Relaxed structures: Ti6Ir7Al16

In Ti6Ir7Al16, one Ti atom in 6 was replaced by V or Ta. All runs used one cell of 29 atoms, in which the atoms and the lattice relaxed.

Ti6Ir7Al16 (Fm-3m), relaxed in r2SCAN+SOC (our DFT code):
{"group": "Fm-3m", "cell": {"a": 12.073}, "sites": [["Al", "32f", 0.1203, 0.1203, 0.1203], ["Al", "32f", 0.1583, 0.1583, 0.3417], ["Ir", "4a", 0, 0, 0], ["Ir", "24d", 0, 0.25, 0.25], ["Ti", "24e", 0, 0, 0.3225]]}

Ti6Ir7Al16 (Fm-3m), relaxed in mBEEF (VASP):
{"group": "Fm-3m", "cell": {"a": 12.027}, "sites": [["Al", "32f", 0.1201, 0.1201, 0.1201], ["Al", "32f", 0.1583, 0.1583, 0.3417], ["Ir", "4a", 0, 0, 0], ["Ir", "24d", 0, 0.25, 0.25], ["Ti", "24e", 0, 0, 0.3216]]}

V substituting for Ti in Ti6Ir7Al16 (Fm-3m), 1 in 6, relaxed in r2SCAN (our DFT code):
{"group": "I4mm", "cell": {"a": 8.505, "c": 12.125}, "sites": [["Al", "8d", 0, 0.2386, 0.8807], ["Al", "8d", 0, 0.2422, 0.1218], ["Al", "8d", 0, 0.3129, 0.6585], ["Al", "8d", 0, 0.3191, 0.3426], ["Ir", "2a", 0, 0, 0.0043], ["Ir", "4b", 0, 0.5, 0.0019], ["Ir", "8c", 0.2492, 0.2492, 0.7511], ["Ti", "2a", 0, 0, 0.3371], ["Ti", "8c", 0.1854, 0.1854, 0.4988], ["V", "2a", 0, 0, 0.6407]]}

V substituting for Ti in Ti6Ir7Al16 (Fm-3m), 1 in 6, relaxed in PBEsol (our DFT code):
{"group": "I4mm", "cell": {"a": 8.491, "c": 12.089}, "sites": [["Al", "8d", 0, 0.2379, 0.8807], ["Al", "8d", 0, 0.2422, 0.1221], ["Al", "8d", 0, 0.3115, 0.6579], ["Al", "8d", 0, 0.3187, 0.3431], ["Ir", "2a", 0, 0, 0.0051], ["Ir", "4b", 0, 0.5, 0.0021], ["Ir", "8c", 0.2494, 0.2494, 0.7514], ["Ti", "2a", 0, 0, 0.3374], ["Ti", "8c", 0.186, 0.186, 0.4989], ["V", "2a", 0, 0, 0.6367]]}

V substituting for Ti in Ti6Ir7Al16 (Fm-3m), 1 in 6, relaxed in r2SCAN+SOC (our DFT code):
{"group": "I4mm", "cell": {"a": 8.503, "c": 12.119}, "sites": [["Al", "8d", 0, 0.2384, 0.8806], ["Al", "8d", 0, 0.2419, 0.1218], ["Al", "8d", 0, 0.313, 0.6586], ["Al", "8d", 0, 0.3191, 0.3426], ["Ir", "2a", 0, 0, 0.0042], ["Ir", "4b", 0, 0.5, 0.0019], ["Ir", "8c", 0.2492, 0.2492, 0.7511], ["Ti", "2a", 0, 0, 0.3374], ["Ti", "8c", 0.1854, 0.1854, 0.4989], ["V", "2a", 0, 0, 0.6406]]}

V substituting for Ti in Ti6Ir7Al16 (Fm-3m), 1 in 6, relaxed in HSE06 (our DFT code):
{"group": "I4mm", "cell": {"a": 8.491, "c": 12.094}, "sites": [["Al", "8d", 0, 0.2389, 0.8804], ["Al", "8d", 0, 0.2424, 0.1218], ["Al", "8d", 0, 0.3131, 0.6587], ["Al", "8d", 0, 0.3186, 0.3425], ["Ir", "2a", 0, 0, 0.0041], ["Ir", "4b", 0, 0.5, 0.0018], ["Ir", "8c", 0.2491, 0.2491, 0.7509], ["Ti", "2a", 0, 0, 0.3364], ["Ti", "8c", 0.1814, 0.1814, 0.4985], ["V", "2a", 0, 0, 0.6444]]}

Ta substituting for Ti in Ti6Ir7Al16 (Fm-3m), 1 in 6, relaxed in r2SCAN (our DFT code):
{"group": "I4mm", "cell": {"a": 8.55, "c": 12.049}, "sites": [["Al", "8d", 0, 0.2398, 0.8801], ["Al", "8d", 0, 0.2413, 0.1205], ["Al", "8d", 0, 0.3149, 0.6583], ["Al", "8d", 0, 0.3201, 0.3409], ["Ir", "2a", 0, 0, 0.0015], ["Ir", "4b", 0, 0.5, 0.0004], ["Ir", "8c", 0.2496, 0.2496, 0.2505], ["Ta", "2a", 0, 0, 0.3192], ["Ti", "2a", 0, 0, 0.6834], ["Ti", "8c", 0.1734, 0.1734, 0.4984]]}

Ta substituting for Ti in Ti6Ir7Al16 (Fm-3m), 1 in 6, relaxed in PBEsol (our DFT code):
{"group": "I4mm", "cell": {"a": 8.529, "c": 12.027}, "sites": [["Al", "8d", 0, 0.2398, 0.8802], ["Al", "8d", 0, 0.2413, 0.1204], ["Al", "8d", 0, 0.3138, 0.6578], ["Al", "8d", 0, 0.3196, 0.3414], ["Ir", "2a", 0, 0, 0.0013], ["Ir", "4b", 0, 0.5, 0.0005], ["Ir", "8c", 0.2494, 0.2494, 0.2506], ["Ta", "2a", 0, 0, 0.3201], ["Ti", "2a", 0, 0, 0.6835], ["Ti", "8c", 0.1741, 0.1741, 0.4983]]}

Ta substituting for Ti in Ti6Ir7Al16 (Fm-3m), 1 in 6, relaxed in r2SCAN+SOC (our DFT code):
{"group": "I4mm", "cell": {"a": 8.544, "c": 12.047}, "sites": [["Al", "8d", 0, 0.2398, 0.8802], ["Al", "8d", 0, 0.2412, 0.1203], ["Al", "8d", 0, 0.3152, 0.6584], ["Al", "8d", 0, 0.3203, 0.3408], ["Ir", "2a", 0, 0, 0.0013], ["Ir", "4b", 0, 0.5, 0.0004], ["Ir", "8c", 0.2495, 0.2495, 0.2505], ["Ta", "2a", 0, 0, 0.3192], ["Ti", "2a", 0, 0, 0.6834], ["Ti", "8c", 0.1734, 0.1734, 0.4985]]}

Ta substituting for Ti in Ti6Ir7Al16 (Fm-3m), 1 in 6, relaxed in mBEEF (VASP):
{"group": "I4mm", "cell": {"a": 8.505, "c": 12.0}, "sites": [["Al", "8d", 0, 0.2393, 0.8801], ["Al", "8d", 0, 0.2402, 0.1202], ["Al", "8d", 0, 0.3155, 0.6583], ["Al", "8d", 0, 0.3198, 0.341], ["Ir", "2a", 0, 0, 0.0008], ["Ir", "4b", 0, 0.5, 0.0003], ["Ir", "8c", 0.2492, 0.2492, 0.2506], ["Ta", "2a", 0, 0, 0.3252], ["Ti", "2a", 0, 0, 0.6775], ["Ti", "8c", 0.1775, 0.1775, 0.4988]]}

Ta substituting for Ti in Ti6Ir7Al16 (Fm-3m), 1 in 6, relaxed in HSE06 (our DFT code):
{"group": "I4mm", "cell": {"a": 8.536, "c": 12.032}, "sites": [["Al", "8d", 0, 0.2398, 0.8799], ["Al", "8d", 0, 0.242, 0.1206], ["Al", "8d", 0, 0.3143, 0.658], ["Al", "8d", 0, 0.3198, 0.3414], ["Ir", "2a", 0, 0, 0.002], ["Ir", "4b", 0, 0.5, 0.0005], ["Ir", "8c", 0.2494, 0.2494, 0.2506], ["Ta", "2a", 0, 0, 0.3237], ["Ti", "2a", 0, 0, 0.676], ["Ti", "8c", 0.1726, 0.1726, 0.4988]]}
